Relaxed structures: Hf2Ge

The amount of Pd in Hf2Ge was varied, by putting it in place of one Ge atom in cells of 24 and 12 atoms. In each cell the atoms and the lattice relaxed.

Hf2Ge (I4/mcm), relaxed in MS0 (VASP):
{"group": "I4/mcm", "cell": {"a": 6.561, "c": 5.226}, "sites": [["Ge", "4a", 0, 0, 0.25], ["Hf", "8h", 0.1548, 0.3452, 0.5]]}

Hf2Ge (I4/mcm), relaxed in HSEsol (our DFT code):
{"group": "I4/mcm", "cell": {"a": 6.575, "c": 5.235}, "sites": [["Ge", "4a", 0, 0, 0.25], ["Hf", "8h", 0.1549, 0.3451, 0.5]]}

Pd substituting for Ge in Hf2Ge (I4/mcm), 12.5% Pd, relaxed in r2SCAN (our DFT code):
{"group": "I422", "cell": {"a": 9.339, "c": 10.62}, "sites": [["Ge", "2a", 0, 0, 0], ["Ge", "4c", 0, 0.5, 0], ["Ge", "4d", 0, 0.5, 0.25], ["Ge", "4e", 0, 0, 0.2547], ["Hf", "16k", 0.094, 0.2487, 0.875], ["Hf", "16k", 0.0951, 0.2511, 0.3731], ["Pd", "2b", 0, 0, 0.5]]}

Pd substituting for Ge in Hf2Ge (I4/mcm), 12.5% Pd, relaxed in PBEsol (our DFT code):
{"group": "I422", "cell": {"a": 9.262, "c": 10.558}, "sites": [["Ge", "2a", 0, 0, 0], ["Ge", "4c", 0, 0.5, 0], ["Ge", "4d", 0, 0.5, 0.25], ["Ge", "4e", 0, 0, 0.2546], ["Hf", "16k", 0.0939, 0.2487, 0.8752], ["Hf", "16k", 0.095, 0.251, 0.3734], ["Pd", "2b", 0, 0, 0.5]]}

Pd substituting for Ge in Hf2Ge (I4/mcm), 12.5% Pd, relaxed in LDA (GPAW):
{"group": "I422", "cell": {"a": 9.171, "c": 10.487}, "sites": [["Ge", "2a", 0, 0, 0], ["Ge", "4c", 0, 0.5, 0], ["Ge", "4d", 0, 0.5, 0.25], ["Ge", "4e", 0, 0, 0.2545], ["Hf", "16k", 0.0941, 0.2486, 0.8752], ["Hf", "16k", 0.095, 0.2508, 0.3735], ["Pd", "2b", 0, 0, 0.5]]}

Pd substituting for Ge in Hf2Ge (I4/mcm), 12.5% Pd, relaxed in r2SCAN+SOC (our DFT code):
{"group": "I422", "cell": {"a": 9.332, "c": 10.614}, "sites": [["Ge", "2a", 0, 0, 0], ["Ge", "4c", 0, 0.5, 0], ["Ge", "4d", 0, 0.5, 0.25], ["Ge", "4e", 0, 0, 0.2546], ["Hf", "16k", 0.094, 0.2487, 0.875], ["Hf", "16k", 0.095, 0.251, 0.373], ["Pd", "2b", 0, 0, 0.5]]}

Pd substituting for Ge in Hf2Ge (I4/mcm), 12.5% Pd, relaxed in HSE06 (our DFT code):
{"group": "I422", "cell": {"a": 9.38, "c": 10.615}, "sites": [["Ge", "2a", 0, 0, 0], ["Ge", "4c", 0, 0.5, 0], ["Ge", "4d", 0, 0.5, 0.25], ["Ge", "4e", 0, 0, 0.2551], ["Hf", "16k", 0.0944, 0.2487, 0.8743], ["Hf", "16k", 0.0954, 0.2513, 0.3723], ["Pd", "2b", 0, 0, 0.5]]}

Pd substituting for Ge in Hf2Ge (I4/mcm), 12.5% Pd, relaxed in HSEsol (our DFT code):
{"group": "I422", "cell": {"a": 9.295, "c": 10.533}, "sites": [["Ge", "2a", 0, 0, 0], ["Ge", "4c", 0, 0.5, 0], ["Ge", "4d", 0, 0.5, 0.25], ["Ge", "4e", 0, 0, 0.2549], ["Hf", "16k", 0.0944, 0.2487, 0.8743], ["Hf", "16k", 0.0954, 0.2512, 0.3724], ["Pd", "2b", 0, 0, 0.5]]}

Pd substituting for Ge in Hf2Ge (I4/mcm), 25% Pd, relaxed in r2SCAN (our DFT code):
{"group": "P422", "cell": {"a": 6.609, "c": 5.315}, "sites": [["Ge", "1a", 0, 0, 0], ["Ge", "1c", 0.5, 0.5, 0], ["Ge", "1d", 0.5, 0.5, 0.5], ["Hf", "8p", 0.1557, 0.3455, 0.7556], ["Pd", "1b", 0, 0, 0.5]]}

Pd substituting for Ge in Hf2Ge (I4/mcm), 25% Pd, relaxed in PBEsol (our DFT code):
{"group": "P422", "cell": {"a": 6.561, "c": 5.274}, "sites": [["Ge", "1a", 0, 0, 0], ["Ge", "1c", 0.5, 0.5, 0], ["Ge", "1d", 0.5, 0.5, 0.5], ["Hf", "8p", 0.1555, 0.3454, 0.7552], ["Pd", "1b", 0, 0, 0.5]]}

Pd substituting for Ge in Hf2Ge (I4/mcm), 25% Pd, relaxed in LDA (GPAW):
{"group": "P422", "cell": {"a": 6.5, "c": 5.232}, "sites": [["Ge", "1a", 0, 0, 0], ["Ge", "1c", 0.5, 0.5, 0], ["Ge", "1d", 0.5, 0.5, 0.5], ["Hf", "8p", 0.1551, 0.3455, 0.7551], ["Pd", "1b", 0, 0, 0.5]]}

Pd substituting for Ge in Hf2Ge (I4/mcm), 25% Pd, relaxed in MS0 (VASP):
{"group": "P422", "cell": {"a": 6.569, "c": 5.251}, "sites": [["Ge", "1a", 0, 0, 0], ["Ge", "1c", 0.5, 0.5, 0], ["Ge", "1d", 0.5, 0.5, 0.5], ["Hf", "8p", 0.1549, 0.3456, 0.7553], ["Pd", "1b", 0, 0, 0.5]]}

Pd substituting for Ge in Hf2Ge (I4/mcm), 25% Pd, relaxed in r2SCAN+SOC (our DFT code):
{"group": "P422", "cell": {"a": 6.605, "c": 5.312}, "sites": [["Ge", "1a", 0, 0, 0], ["Ge", "1c", 0.5, 0.5, 0], ["Ge", "1d", 0.5, 0.5, 0.5], ["Hf", "8p", 0.1558, 0.3454, 0.7555], ["Pd", "1b", 0, 0, 0.5]]}

Pd substituting for Ge in Hf2Ge (I4/mcm), 25% Pd, relaxed in HSE06 (our DFT code):
{"group": "P422", "cell": {"a": 6.636, "c": 5.318}, "sites": [["Ge", "1a", 0, 0, 0], ["Ge", "1c", 0.5, 0.5, 0], ["Ge", "1d", 0.5, 0.5, 0.5], ["Hf", "8p", 0.1557, 0.346, 0.7576], ["Pd", "1b", 0, 0, 0.5]]}

Pd substituting for Ge in Hf2Ge (I4/mcm), 25% Pd, relaxed in HSEsol (our DFT code):
{"group": "P422", "cell": {"a": 6.576, "c": 5.274}, "sites": [["Ge", "1a", 0, 0, 0], ["Ge", "1c", 0.5, 0.5, 0], ["Ge", "1d", 0.5, 0.5, 0.5], ["Hf", "8p", 0.1556, 0.3459, 0.7571], ["Pd", "1b", 0, 0, 0.5]]}
